Relaxed structures: NaAgB2Se4

In NaAgB2Se4, every Se atom was replaced by S or Te. Each began in the structure of NaAgB2Se4, and the atoms and the lattice relaxed within its symmetry.

NaAgB2S4 (I422), held on the lattice of NaAgB2Se4, relaxed in PBEsol (VASP):
{"group": "I422", "cell": {"a": 7.207, "c": 5.584}, "sites": [["Ag", "2a", 0, 0, 0], ["B", "4c", 0, 0.5, 0], ["Na", "2b", 0, 0, 0.5], ["S", "8j", 0.1378, 0.3622, 0.25]]}
